Relaxed structures: C

Biaxial strain was applied to pure C in the (001) plane. Positive strain is tensile. The atoms and the rest of the lattice relaxed, so that the only stress is the imposed one.

C (Fd-3m), relaxed in WC (SIESTA):
{"group": "Fd-3m", "origin": 2, "cell": {"a": 3.583}, "sites": [["C", "8a", 0.125, 0.125, 0.125]]}

C (Fd-3m), -1.6% biaxial strain in the (001) plane, relaxed in PBE (ABINIT):
{"group": "I4_1/amd", "origin": 2, "cell": {"a": 2.487, "c": 3.588}, "sites": [["C", "4b", 0, 0.25, 0.375]]}

C (Fd-3m), -1.6% biaxial strain in the (001) plane, relaxed in r2SCAN (VASP):
{"group": "I4_1/amd", "origin": 2, "cell": {"a": 2.478, "c": 3.574}, "sites": [["C", "4b", 0, 0.25, 0.375]]}

C (Fd-3m), -1.6% biaxial strain in the (001) plane, relaxed in WC (SIESTA):
{"group": "I4_1/amd", "origin": 2, "cell": {"a": 2.493, "c": 3.598}, "sites": [["C", "4b", 0, 0.25, 0.375]]}

C (Fd-3m), -0.8% biaxial strain in the (001) plane, relaxed in PBE (ABINIT):
{"group": "I4_1/amd", "origin": 2, "cell": {"a": 2.507, "c": 3.581}, "sites": [["C", "4b", 0, 0.25, 0.375]]}

C (Fd-3m), -0.8% biaxial strain in the (001) plane, relaxed in r2SCAN (VASP):
{"group": "I4_1/amd", "origin": 2, "cell": {"a": 2.498, "c": 3.567}, "sites": [["C", "4b", 0, 0.25, 0.375]]}

C (Fd-3m), -0.8% biaxial strain in the (001) plane, relaxed in WC (SIESTA):
{"group": "I4_1/amd", "origin": 2, "cell": {"a": 2.513, "c": 3.591}, "sites": [["C", "4b", 0, 0.25, 0.375]]}

C (Fd-3m), +0.8% biaxial strain in the (001) plane, relaxed in PBE (ABINIT):
{"group": "I4_1/amd", "origin": 2, "cell": {"a": 2.548, "c": 3.567}, "sites": [["C", "4b", 0, 0.25, 0.375]]}

C (Fd-3m), +0.8% biaxial strain in the (001) plane, relaxed in r2SCAN (VASP):
{"group": "I4_1/amd", "origin": 2, "cell": {"a": 2.538, "c": 3.555}, "sites": [["C", "4b", 0, 0.25, 0.375]]}

C (Fd-3m), +0.8% biaxial strain in the (001) plane, relaxed in WC (SIESTA):
{"group": "I4_1/amd", "origin": 2, "cell": {"a": 2.554, "c": 3.576}, "sites": [["C", "4b", 0, 0.25, 0.375]]}

C (Fd-3m), +1.6% biaxial strain in the (001) plane, relaxed in WC (SIESTA):
{"group": "I4_1/amd", "origin": 2, "cell": {"a": 2.574, "c": 3.568}, "sites": [["C", "4b", 0, 0.25, 0.375]]}

C (Fd-3m), +1.6% biaxial strain in the (001) plane, other dimensions held, relaxed in PBE (ABINIT):
{"group": "I4_1/amd", "origin": 2, "cell": {"a": 2.568, "c": 3.574}, "sites": [["C", "4b", 0, 0.25, 0.375]]}

C (Fd-3m), +1.6% biaxial strain in the (001) plane, other dimensions held, relaxed in r2SCAN (VASP):
{"group": "I4_1/amd", "origin": 2, "cell": {"a": 2.558, "c": 3.561}, "sites": [["C", "4b", 0, 0.25, 0.375]]}

C (Fd-3m), +1.6% biaxial strain in the (001) plane, other dimensions held, relaxed in WC (SIESTA):
{"group": "I4_1/amd", "origin": 2, "cell": {"a": 2.574, "c": 3.583}, "sites": [["C", "4b", 0, 0.25, 0.375]]}
